Relaxed structures: SrGaGeH

In SrGaGeH, every Ge atom was replaced by Si or Sn. Each began in the structure of SrGaGeH, and the atoms and the lattice relaxed within its symmetry.

SrGaSnH (P3m1), relaxed in PBE (CP2K):
{"group": "P3m1", "cell": {"a": 4.511, "c": 5.22}, "sites": [["Ga", "1a", 0, 0, 0.5815], ["H", "1a", 0, 0, 0.9178], ["Sn", "1b", "1/3", "2/3", 0.4297], ["Sr", "1c", "2/3", "1/3", 0.9765]]}

SrGaSnH (P3m1), held on the lattice of SrGaGeH, relaxed in PBEsol (Quantum ESPRESSO):
{"group": "P3m1", "cell": {"a": 4.199, "c": 4.861}, "sites": [["Ga", "1a", 0, 0, 0.5786], ["H", "1a", 0, 0, 0.9315], ["Sn", "1b", "1/3", "2/3", 0.421], ["Sr", "1c", "2/3", "1/3", 0.9746]]}

SrGaSnH (P3m1), held on the lattice of SrGaGeH, relaxed in LDA (VASP):
{"group": "P3m1", "cell": {"a": 4.164, "c": 4.79}, "sites": [["Ga", "1a", 0, 0, 0.5793], ["H", "1a", 0, 0, 0.9343], ["Sn", "1b", "1/3", "2/3", 0.419], ["Sr", "1c", "2/3", "1/3", 0.973]]}

SrGaSnH (P3m1), held on the lattice of SrGaGeH, relaxed in PBE (CP2K):
{"group": "P3m1", "cell": {"a": 4.275, "c": 5.065}, "sites": [["Ga", "1a", 0, 0, 0.5826], ["H", "1a", 0, 0, 0.9259], ["Sn", "1b", "1/3", "2/3", 0.4227], ["Sr", "1c", "2/3", "1/3", 0.9745]]}
